Relaxed structures: Fe3Ge

In Fe3Ge, every Ge atom was replaced by Si or Pd. Each began in the structure of Fe3Ge, and the atoms and the lattice relaxed within its symmetry.

Fe3Ge (Pm-3m), spin-polarized, relaxed in BLYP (SIESTA):
{"group": "Pm-3m", "cell": {"a": 3.726}, "sites": [["Fe", "3c", 0, 0.5, 0.5], ["Ge", "1a", 0, 0, 0]]}

Fe3Si (Pm-3m), spin-polarized, relaxed in LDA (GPAW):
{"group": "Pm-3m", "cell": {"a": 3.463}, "sites": [["Fe", "3c", 0, 0.5, 0.5], ["Si", "1a", 0, 0, 0]]}

Fe3Pd (Pm-3m), spin-polarized, relaxed in LDA (GPAW) (doubtful):
{"group": "Pm-3m", "cell": {"a": 3.565}, "sites": [["Fe", "3c", 0, 0.5, 0.5], ["Pd", "1a", 0, 0, 0]]}

Fe3Pd (Pm-3m), spin-polarized, relaxed in BLYP (SIESTA):
{"group": "Pm-3m", "cell": {"a": 3.793}, "sites": [["Fe", "3c", 0, 0.5, 0.5], ["Pd", "1a", 0, 0, 0]]}

Fe3Si (Pm-3m), held on the lattice of Fe3Ge, spin-polarized, relaxed in PBEsol (VASP):
{"group": "Pm-3m", "cell": {"a": 3.584}, "sites": [["Fe", "3c", 0, 0.5, 0.5], ["Si", "1a", 0, 0, 0]]}

Fe3Si (Pm-3m), held on the lattice of Fe3Ge, spin-polarized, relaxed in LDA (GPAW):
{"group": "Pm-3m", "cell": {"a": 3.541}, "sites": [["Fe", "3c", 0, 0.5, 0.5], ["Si", "1a", 0, 0, 0]]}
